Relaxed structures: Fe2N

Films of Fe2N with (001) faces were cut to different thicknesses. Each has the bulk's composition, and bare surfaces. The in-plane lattice was held at the bulk's, and all atoms relaxed.

Fe2N (Pbcn), spin-polarized, relaxed in PBE (VASP):
{"group": "Pbcn", "cell": {"a": 4.336, "b": 5.469, "c": 4.748}, "sites": [["Fe", "8d", 0.2487, 0.3739, 0.5845], ["N", "4c", 0, 0.3649, 0.25]]}

The (001) surface of Fe2N (Pbcn), 4.7 Å film, spin-polarized, relaxed in PBE (VASP):
12
Lattice="4.3354 0 0 0 5.4696 0 0 0 16.946" pbc="T T F"
Fe 1.459 2.461 6.972
Fe 0.709 5.196 6.972
N 2.254 0.764 7.201
N 4.249 3.499 7.201
Fe 3.636 1.813 7.905
Fe 2.867 4.548 7.905
Fe 1.468 0.921 9.041
Fe 0.699 3.656 9.041
N 0.087 1.971 9.745
N 2.081 4.706 9.745
Fe 3.626 0.273 9.974
Fe 2.877 3.008 9.974

The (001) surface of Fe2N (Pbcn), 7.1 Å film, spin-polarized, relaxed in PBE (VASP):
18
Lattice="4.3354 0 0 0 5.4696 0 0 0 19.32" pbc="T T F"
Fe 1.16 2.126 6.781
Fe 1.008 4.861 6.781
N 2.294 0.712 7.153
N 4.209 3.446 7.153
Fe 3.336 2.023 8.017
Fe 3.167 4.757 8.017
Fe 1.144 0.673 8.876
Fe 1.024 3.407 8.876
N 0 1.969 9.66
N 2.168 4.703 9.66
Fe 3.192 0.673 10.444
Fe 3.312 3.407 10.444
Fe 0.999 2.023 11.303
Fe 1.169 4.757 11.303
N 2.041 0.712 12.167
N 0.127 3.446 12.167
Fe 3.175 2.126 12.539
Fe 3.328 4.861 12.539

The (001) surface of Fe2N (Pbcn), 9.5 Å film, spin-polarized, relaxed in PBE (VASP):
24
Lattice="4.3354 0 0 0 5.4696 0 0 0 21.694" pbc="T T F"
Fe 1.156 2.155 6.778
Fe 1.012 4.89 6.778
N 2.293 0.744 7.146
N 4.21 3.478 7.146
Fe 3.334 2.05 8.024
Fe 3.169 4.785 8.024
Fe 1.15 0.713 8.876
Fe 1.018 3.448 8.876
N 0.007 2.005 9.649
N 2.161 4.74 9.649
Fe 3.272 0.67 10.435
Fe 3.231 3.405 10.435
Fe 1.105 2.064 11.259
Fe 1.063 4.799 11.259
N 2.175 0.73 12.045
N 4.328 3.465 12.045
Fe 3.317 2.021 12.818
Fe 3.186 4.756 12.818
Fe 1.167 0.685 13.67
Fe 1.001 3.42 13.67
N 0.125 1.991 14.548
N 2.043 4.726 14.548
Fe 3.324 0.58 14.916
Fe 3.179 3.315 14.916
